Computed properties of Zn2ZrTiN4 (P2/m)

This crystal was built from Mg2ZrTiN4 (P2/m) by replacing Mg by Zn.

Our DFT code relaxed the cell in HSE06, with our DFT code's soft PAW datasets, plane waves to 420 eV, Gaussian smearing of 0.02 eV. A copy was also relaxed with r2SCAN (our DFT code) and the machine-learned potential PET-MAD-S 1.6.

Computing times, on virtual CPUs of a shared AMD EPYC server
Method | k-points | One run
HSE06 (our DFT code) | 5×9×5 | 48 s on 2 CPUs
r2SCAN (our DFT code) | 5×9×5 | 29 s on 1 CPU
GLLB-SC (GPAW) | 5×9×5 | not given
DD-RSH-CAM (our DFT code) | 3×5×3 | 34 s on 1 CPU
PET-MAD-S 1.6 | n/a | under 1 s on 1 CPU
PBEsol+DMFT (w2dynamics) | 12×8×8 | not given
One run is the wall time to compute the 8-atom cell from scratch, at fixed geometry with those k-points, plus any analysis of its bands, orbitals and charges, which differs between methods. One run of DD-RSH-CAM (our DFT code) leaves out the run for its permittivity. DMFT's k-points and times are for primitive cells, which can have fewer atoms, and one run covers its bands and all the iterations of its loop.

A machine-learned potential finds that this structure, once disturbed, distorts and gains at least 98 meV per atom.

data_Zn2ZrTiN4
_symmetry_space_group_name_H-M 'P2/m'
_symmetry_Int_Tables_number 10
_cell_length_a 5.304
_cell_length_b 3.129
_cell_length_c 5.416
_cell_angle_alpha 90
_cell_angle_beta 110.24
_cell_angle_gamma 90
loop_
_atom_site_label
_atom_site_fract_x
_atom_site_fract_y
_atom_site_fract_z
N1 0.7316 0 0.257
N2 0.2709 0.5 0.266
Zn1 0 0 0
Zn2 0 0.5 0.5
Ti1 0.5 0 0.5
Zr1 0.5 0.5 0

At 0 K, HSE06 finds it unstable, with imaginary vibration at the zone centre (down to 218i cm⁻¹).

Band gap (eV): HSE06 gives 1.83, r2SCAN gives 1.03
Formation energy (eV/atom): HSE06 gives −0.866, r2SCAN gives −0.957, PET-MAD-S 1.6 gives −1.028
Volume per atom (Å³): HSE06 gives 10.54, r2SCAN gives 10.59, PET-MAD-S 1.6 gives 10.57
Bulk modulus (GPa): PET-MAD-S 1.6 gives 202
Harmonic-mean electron mass (m_e): r2SCAN gives 0.729
Shear modulus (GPa): PET-MAD-S 1.6 gives 87

In HSE06 the gap is indirect. PBEsol in our DFT code disagrees on the shear modulus, giving 61 GPa. Dynamical mean-field theory (PBEsol+DMFT in w2dynamics; U = 4.6 eV and J = 0.57 eV on Ti d; a static U of 6 eV on N p) describes the paramagnet at 600 K. Such results depend on U and J, and a gap is typically 0.6 eV off. The paramagnet is an insulator, whose states are 2% Ti d just below the gap and 67% just above. It has a gap of about 1.5 eV and no large unscreened d moment.